Hexagonal Hf2CuCo3 from first principles

This crystal was derived from Hf2MnCo3 (P63/mmc) by replacing Mn by Cu.

How was it computed?
Our DFT code relaxed the cell in r2SCAN, with our DFT code's soft PAW datasets, plane waves to 500 eV, Gaussian smearing of 0.1 eV. That geometry also served for the hybrid HSE06 (our DFT code). A copy was also relaxed with PBEsol (VASP) and the machine-learned potential PET-OMat-S.

Computing times, on virtual CPUs of a shared Intel Xeon server
Method | k-points | One run
r2SCAN (our DFT code) | 7×7×4 | 4.3 min on 1 CPU
r2SCAN (GPAW) | 7×7×4 | not given
PBEsol (VASP) | 7×7×4 | not given
r2SCAN (our DFT code, second run) | 7×7×4 | 2 min on 1 CPU
HSE06 (our DFT code) | 7×7×4 | 1.9 min on 16 CPUs
HISS (our DFT code) | 7×7×4 | 2.2 min on 16 CPUs
PET-OMat-S | n/a | under 1 s on 1 CPU
PBEsol+DMFT (w2dynamics) | 8×8×4 | not given
One run is the wall time to compute the 12-atom cell from scratch, at fixed geometry with those k-points, plus any analysis of its bands, orbitals and charges, which differs between methods. DMFT's k-points and times are for primitive cells, which can have fewer atoms, and one run covers its bands and all the iterations of its loop.

r2SCAN tends to overstate a metal's moments. HSE06 tends to make a metal's bands too wide and its moments too large, so a GGA is often nearer to measurement. The density of states is a broadened average over interpolated bands, and can be 20% or more from the value at the Fermi level itself. The spins were started parallel, and another order may lie lower.

Where are the atoms?
data_Hf2CuCo3
_symmetry_space_group_name_H-M 'P63/mmc'
_symmetry_Int_Tables_number 194
_cell_length_a 4.843
_cell_length_b 4.843
_cell_length_c 8.218
_cell_angle_alpha 90
_cell_angle_beta 90
_cell_angle_gamma 120
loop_
_atom_site_label
_atom_site_fract_x
_atom_site_fract_y
_atom_site_fract_z
Cu1 0 0 0
Co1 0.3407 0.1704 0.25
Hf1 0.3333 0.6667 0.0705

What does the calculation predict?
Property | r2SCAN | HSE06 | PBEsol | PET-OMat-S
Formation energy (eV/atom) | −0.244 | n/a | −0.319 | −0.285
Spin moment per atom (μB) | 0.53 | 0.62 | 0.10 | n/a
Volume per atom (Å³) | 13.91 | n/a | 13.20 | 13.82
Bulk modulus (GPa) | n/a | n/a | n/a | 160
Density of states within 0.4 eV of E_F (states/eV per atom) | 0.77 | 0.54 | 1.19 | n/a

It has no band gap in r2SCAN, and the states at the Fermi level are mainly Co d and Hf d. It has none in HSE06 or HISS either. Dynamical mean-field theory (PBEsol+DMFT in w2dynamics; U = 7.3 eV and J = 0.88 eV on Co d) describes the paramagnet at 600 K. Such results depend on U and J. The paramagnet is a Fermi liquid. It has a mass enhancement of 1.7 and no large unscreened d moment.

What is known of its stability?
At 0 K, PET-OMat-S finds no imaginary vibration in a supercell of 48 atoms.